Relaxed structures: HfNb4N5

Shear strain was applied to HfNb4N5 between [001] and [100]. The strain is the decrease of the right angle between them, in hundredths of a radian. Indices refer to the conventional cell of the ordered crystal (I4/m). On the cubic axes of the simpler crystal in which Nb and Hf aren't told apart, [001] is of the type <100> and [100] is of the type <310>. Only the atoms relaxed in the strained cells.

HfNb4N5 (I4/m), +1.5% shear strain between [001] and [100], relaxed in PBE (VASP):
{"group": "P-1", "cell": {"a": 4.384, "b": 5.455, "c": 5.455, "alpha": 81.16, "beta": 66.92, "gamma": 66.92}, "sites": [["Hf", "1d", 0.5, 0, 0], ["N", "1a", 0, 0, 0], ["N", "2i", 0.2146, 0.1762, 0.399], ["N", "2i", 0.3876, 0.3989, 0.8238], ["Nb", "2i", 0.0883, 0.5926, 0.2326], ["Nb", "2i", 0.3173, 0.7673, 0.5926]]}

HfNb4N5 (I4/m), +3% shear strain between [001] and [100], relaxed in PBE (VASP):
{"group": "P-1", "cell": {"a": 4.384, "b": 5.434, "c": 5.434, "alpha": 81.54, "beta": 67.43, "gamma": 67.43}, "sites": [["Hf", "1d", 0.5, 0, 0], ["N", "1a", 0, 0, 0], ["N", "2i", 0.2166, 0.1763, 0.399], ["N", "2i", 0.3867, 0.399, 0.8237], ["Nb", "2i", 0.089, 0.5927, 0.2326], ["Nb", "2i", 0.3147, 0.7673, 0.5924]]}

HfNb4N5 (I4/m), +4.5% shear strain between [001] and [100], relaxed in PBE (VASP):
{"group": "P-1", "cell": {"a": 4.385, "b": 5.413, "c": 5.413, "alpha": 81.93, "beta": 67.94, "gamma": 67.94}, "sites": [["Hf", "1d", 0.5, 0, 0], ["N", "1a", 0, 0, 0], ["N", "2i", 0.2182, 0.1764, 0.3991], ["N", "2i", 0.3862, 0.3989, 0.8235], ["Nb", "2i", 0.0896, 0.5928, 0.2325], ["Nb", "2i", 0.3125, 0.7671, 0.5924]]}
